Computed properties of Mg4SiGe3Se12 (R3)

Mg4SiGe3Se12 was derived from ZnGeSe3 (R3c; itself made from ZnSnO3 by substitution) by replacing Zn by Mg, then replacing 25% of the Ge by Si in an ordered pattern.

How was it computed?
We optimised the atoms and lattice with plane-wave PBEsol in Quantum ESPRESSO, keeping the symmetry. For comparison we relaxed it with the machine-learned potential PET-OMAD-S.

Computing times, on virtual CPUs of a shared server
Method | k-points | One run
PBEsol (Quantum ESPRESSO) | 4×4×4 | 4 min on 8 CPUs
PET-OMAD-S | n/a | under 1 s on 1 CPU
One run is the wall time to compute the 20-atom cell from scratch, at fixed geometry with those k-points, plus any analysis of its bands, orbitals and charges, which differs between methods.

A machine-learned potential finds that this structure, once disturbed, distorts and gains at least 162 meV per atom.

Where are the atoms?
The crystal is trigonal (R3). Its primitive cell in extended XYZ format, in Å:
20
Lattice="3.2904 5.6992 0 6.5808 0 0 -3.2904 1.8997 -11.7346" pbc="T T T"
Mg 3.29 1.9 -6.561
Mg 6.581 3.799 -0.616
Mg 0 3.799 -9.543
Mg 3.29 5.699 -3.634
Si 3.29 1.9 -11.652
Ge 6.581 3.799 -5.691
Ge 3.29 1.9 -2.722
Ge 3.29 5.699 -8.623
Se 5.553 1.62 -1.75
Se 5.525 5.424 -7.673
Se 2.401 3.999 -1.75
Se -0.879 2.073 -7.673
Se 5.208 5.779 -1.75
Se 1.935 3.902 -7.673
Se 1.355 2.007 -4.707
Se 1.276 5.867 -10.626
Se 4.351 3.522 -4.707
Se 4.443 7.36 -10.626
Se 7.455 5.869 -4.707
Se 4.152 3.871 -10.626

What is known of its stability?
At 0 K, PET-OMAD-S finds it unstable against strain.

What does the calculation predict?
Method | Band gap (eV) | Formation energy (eV/atom) | Volume per atom (Å³)
PBEsol | 0.19 | −0.525 | 22.01
PET-OMAD-S | n/a | −0.515 | 22.00